Relaxed structures: TiVPd4

In TiVPd4, every V atom was replaced by Cr, Nb, Mo or Ta. Each began in the structure of TiVPd4, and the atoms and the lattice relaxed within its symmetry.

TiCrPd4 (C2/m), spin-polarized, not the ground state, relaxed in r2SCAN (doubtful):
{"group": "C2/m", "cell": {"a": 4.652, "b": 8.538, "c": 4.636, "beta": 103.92}, "sites": [["Cr", "2d", 0, 0.5, 0.5], ["Pd", "4g", 0, 0.3388, 0], ["Pd", "4h", 0, 0.1609, 0.5], ["Ti", "2a", 0, 0, 0]]}

TiMoPd4 (C2/m), relaxed in r2SCAN:
{"group": "C2/m", "cell": {"a": 4.763, "b": 8.312, "c": 4.77, "beta": 109.14}, "sites": [["Mo", "2d", 0, 0.5, 0.5], ["Pd", "4g", 0, 0.3361, 0], ["Pd", "4h", 0, 0.1659, 0.5], ["Ti", "2a", 0, 0, 0]]}

TiNbPd4 (C2/m), held on the lattice of TiVPd4, relaxed in PBEsol:
{"group": "C2/m", "cell": {"a": 4.639, "b": 8.32, "c": 4.638, "beta": 106.82}, "sites": [["Nb", "2d", 0, 0.5, 0.5], ["Pd", "4g", 0, 0.3354, 0], ["Pd", "4h", 0, 0.1643, 0.5], ["Ti", "2a", 0, 0, 0]]}

TiNbPd4 (C2/m), held on the lattice of TiVPd4, relaxed in r2SCAN:
{"group": "C2/m", "cell": {"a": 4.64, "b": 8.423, "c": 4.64, "beta": 105.09}, "sites": [["Nb", "2d", 0, 0.5, 0.5], ["Pd", "4g", 0, 0.3361, 0], ["Pd", "4h", 0, 0.1636, 0.5], ["Ti", "2a", 0, 0, 0]]}
